Relaxed structures: CsYZnTe3

In CsYZnTe3, one Y atom in 6 was replaced by Ca, Hf or Bi. All runs used one cell of 36 atoms, in which the atoms and the lattice relaxed.

CsYZnTe3 (Cmcm), relaxed in r2SCAN:
{"group": "Cmcm", "cell": {"a": 4.422, "b": 17.102, "c": 11.726}, "sites": [["Cs", "4c", 0, 0.2546, 0.75], ["Te", "4c", 0, 0.0582, 0.25], ["Te", "8f", 0, 0.3804, 0.0593], ["Y", "4a", 0, 0, 0], ["Zn", "4c", 0, 0.4623, 0.25]]}

CsYZnTe3 (Cmcm), relaxed in PBEsol:
{"group": "Cmcm", "cell": {"a": 4.345, "b": 16.797, "c": 11.504}, "sites": [["Cs", "4c", 0, 0.2528, 0.75], ["Te", "4c", 0, 0.0614, 0.25], ["Te", "8f", 0, 0.3786, 0.0583], ["Y", "4a", 0, 0, 0], ["Zn", "4c", 0, 0.4638, 0.25]]}

Ca substituting for Y in CsYZnTe3 (Cmcm), 1 in 6, relaxed in r2SCAN:
{"group": "C2/m", "cell": {"a": 17.213, "b": 13.116, "c": 11.776, "beta": 90.42}, "sites": [["Ca", "2a", 0, 0, 0], ["Cs", "4i", 0.2455, 0.5, 0.2478], ["Cs", "8j", 0.2428, 0.1654, 0.2486], ["Te", "4i", 0.0559, 0, 0.2537], ["Te", "4i", 0.1197, 0.5, 0.9418], ["Te", "4i", 0.1199, 0.5, 0.5605], ["Te", "8j", 0.057, 0.3335, 0.2508], ["Te", "8j", 0.1204, 0.1676, 0.5595], ["Te", "8j", 0.1225, 0.1712, 0.9396], ["Y", "2c", 0, 0, 0.5], ["Y", "4g", 0, 0.3315, 0], ["Y", "4h", 0, 0.3328, 0.5], ["Zn", "4i", 0.039, 0.5, 0.7504], ["Zn", "8j", 0.0403, 0.1655, 0.751]]}

Ca substituting for Y in CsYZnTe3 (Cmcm), 1 in 6, relaxed in PBEsol:
{"group": "C2/m", "cell": {"a": 16.898, "b": 12.91, "c": 11.536, "beta": 90.63}, "sites": [["Ca", "2a", 0, 0, 0], ["Cs", "4i", 0.2474, 0.5, 0.2468], ["Cs", "8j", 0.2451, 0.1655, 0.2475], ["Te", "4i", 0.0597, 0, 0.2537], ["Te", "4i", 0.1213, 0.5, 0.9434], ["Te", "4i", 0.1214, 0.5, 0.5601], ["Te", "8j", 0.0606, 0.3334, 0.2511], ["Te", "8j", 0.122, 0.1675, 0.559], ["Te", "8j", 0.124, 0.1708, 0.9412], ["Y", "2c", 0, 0, 0.5], ["Y", "4g", 0, 0.3316, 0], ["Y", "4h", 0, 0.3329, 0.5], ["Zn", "4i", 0.037, 0.5, 0.7505], ["Zn", "8j", 0.0382, 0.1657, 0.7509]]}

Hf substituting for Y in CsYZnTe3 (Cmcm), 1 in 6, spin-polarized, relaxed in r2SCAN:
{"group": "C2/m", "cell": {"a": 17.078, "b": 13.201, "c": 11.657, "beta": 90.23}, "sites": [["Cs", "4i", 0.2454, 0.5, 0.7484], ["Cs", "8j", 0.246, 0.168, 0.7521], ["Hf", "2a", 0, 0, 0], ["Te", "4i", 0.0578, 0, 0.7577], ["Te", "4i", 0.1201, 0.5, 0.0584], ["Te", "4i", 0.1205, 0.5, 0.441], ["Te", "8j", 0.0582, 0.3332, 0.7503], ["Te", "8j", 0.116, 0.1591, 0.0563], ["Te", "8j", 0.1203, 0.1665, 0.4425], ["Y", "2c", 0, 0, 0.5], ["Y", "4g", 0, 0.3316, 0], ["Y", "4h", 0, 0.3337, 0.5], ["Zn", "4i", 0.038, 0.5, 0.2494], ["Zn", "8j", 0.0375, 0.1657, 0.2508]]}

Hf substituting for Y in CsYZnTe3 (Cmcm), 1 in 6, spin-polarized, relaxed in PBEsol:
{"group": "C2/m", "cell": {"a": 16.828, "b": 12.94, "c": 11.404, "beta": 90.55}, "sites": [["Cs", "4i", 0.2464, 0.5, 0.7463], ["Cs", "8j", 0.2491, 0.1682, 0.7516], ["Hf", "2a", 0, 0, 0], ["Te", "4i", 0.0611, 0, 0.7592], ["Te", "4i", 0.1217, 0.5, 0.058], ["Te", "4i", 0.1222, 0.5, 0.4423], ["Te", "8j", 0.062, 0.3328, 0.751], ["Te", "8j", 0.118, 0.1578, 0.0563], ["Te", "8j", 0.1219, 0.1662, 0.4435], ["Y", "2c", 0, 0, 0.5], ["Y", "4g", 0, 0.3314, 0], ["Y", "4h", 0, 0.334, 0.5], ["Zn", "4i", 0.036, 0.5, 0.2489], ["Zn", "8j", 0.0354, 0.1672, 0.2508]]}

Bi substituting for Y in CsYZnTe3 (Cmcm), 1 in 6, relaxed in r2SCAN:
{"group": "C2/m", "cell": {"a": 17.09, "b": 13.31, "c": 11.747, "beta": 90.36}, "sites": [["Bi", "2a", 0, 0, 0], ["Cs", "4i", 0.246, 0.5, 0.2503], ["Cs", "8j", 0.2446, 0.1665, 0.2506], ["Te", "4i", 0.058, 0, 0.2509], ["Te", "4i", 0.1196, 0.5, 0.5604], ["Te", "4i", 0.1202, 0.5, 0.9413], ["Te", "8j", 0.0581, 0.3343, 0.2508], ["Te", "8j", 0.1197, 0.1669, 0.5578], ["Te", "8j", 0.1198, 0.1693, 0.9393], ["Y", "2c", 0, 0, 0.5], ["Y", "4g", 0, 0.3347, 0], ["Y", "4h", 0, 0.3337, 0.5], ["Zn", "4i", 0.038, 0.5, 0.7502], ["Zn", "8j", 0.0379, 0.1685, 0.7476]]}

Bi substituting for Y in CsYZnTe3 (Cmcm), 1 in 6, relaxed in PBEsol:
{"group": "C2/m", "cell": {"a": 16.773, "b": 13.091, "c": 11.533, "beta": 90.5}, "sites": [["Bi", "2a", 0, 0, 0], ["Cs", "4i", 0.248, 0.5, 0.2502], ["Cs", "8j", 0.2464, 0.1666, 0.25], ["Te", "4i", 0.0612, 0, 0.2516], ["Te", "4i", 0.1215, 0.5, 0.5599], ["Te", "4i", 0.1224, 0.5, 0.9427], ["Te", "8j", 0.0613, 0.3345, 0.2511], ["Te", "8j", 0.1214, 0.1697, 0.94], ["Te", "8j", 0.1217, 0.167, 0.5563], ["Y", "2c", 0, 0, 0.5], ["Y", "4g", 0, 0.3352, 0], ["Y", "4h", 0, 0.3338, 0.5], ["Zn", "4i", 0.0367, 0.5, 0.7505], ["Zn", "8j", 0.0364, 0.1688, 0.7466]]}
